LaSc2N3 (P-3m1)

This crystal was modelled from YSc2N3 (P-3m1; itself made from ScN by substitution) by replacing Y by La.

How was it computed?
We optimised the atoms and lattice with plane-wave PBE in VASP, keeping the symmetry. We then ran r2SCAN (GPAW) on the result. For comparison we relaxed it with the machine-learned potential PET-OMAD-S.

Computing times, on virtual CPUs of a shared server
Method | k-points | One run
PBE (VASP) | 12×12×4 | not given
r2SCAN (GPAW) | 12×12×4 | 13 min on 4 CPUs
PET-OMAD-S | n/a | under 1 s on 1 CPU
One run is the wall time to compute the 6-atom cell from scratch, at fixed geometry with those k-points, plus any analysis of its bands, orbitals and charges, which differs between methods.

Where are the atoms?
Trigonal, P-3m1 (No. 164), with a = 3.365 Å, c = 8.370 Å
N 2d (1/3, 2/3, 0.196), 1b (0, 0, 1/2)
Sc 2d (2/3, 1/3, 0.348)
La 1a (0, 0, 0)

La has 6 N at 2.54 Å; Sc has 6 N at 2.32 Å.

What does the calculation predict?
Band gap (eV): PBE gives 0.00, r2SCAN gives 0.21
Formation energy (eV/atom): PBE gives −1.564, PET-OMAD-S gives −1.650
Volume per atom (Å³): PBE gives 13.68, PET-OMAD-S gives 13.19
Bulk modulus (GPa): PET-OMAD-S gives 158
Highest TO phonon at Γ (cm⁻¹): PBE gives 564, PET-OMAD-S gives 591

It has no band gap in PBE.

What is known of its stability?
At 0 K, PBE finds no imaginary vibration at the zone centre, though PET-OMAD-S finds it unstable, with imaginary vibration in a supercell of 24 atoms (down to 79i cm⁻¹).